Relaxed structures: SrRuO3

In SrRuO3, every O atom was replaced by S or Se. Each began in the structure of SrRuO3, and the atoms and the lattice relaxed within its symmetry.

SrRuO3 (Pm-3m), spin-polarized, not the ground state, unstable to distortion according to a learned potential, relaxed in MS2 (VASP):
{"group": "Pm-3m", "cell": {"a": 3.947}, "sites": [["O", "3d", 0, 0, 0.5], ["Ru", "1a", 0, 0, 0], ["Sr", "1b", 0.5, 0.5, 0.5]]}

SrRuS3 (Pm-3m), spin-polarized, unstable to distortion according to a learned potential, relaxed in MS2 (VASP):
{"group": "Pm-3m", "cell": {"a": 4.729}, "sites": [["Ru", "1a", 0, 0, 0], ["S", "3d", 0, 0, 0.5], ["Sr", "1b", 0.5, 0.5, 0.5]]}

SrRuSe3 (Pm-3m), unstable to distortion according to a learned potential, relaxed in PBE (VASP):
{"group": "Pm-3m", "cell": {"a": 4.98}, "sites": [["Ru", "1a", 0, 0, 0], ["Se", "3d", 0, 0, 0.5], ["Sr", "1b", 0.5, 0.5, 0.5]]}

SrRuSe3 (Pm-3m), unstable to distortion according to a learned potential, relaxed in MS2 (VASP):
{"group": "Pm-3m", "cell": {"a": 4.93}, "sites": [["Ru", "1a", 0, 0, 0], ["Se", "3d", 0, 0, 0.5], ["Sr", "1b", 0.5, 0.5, 0.5]]}
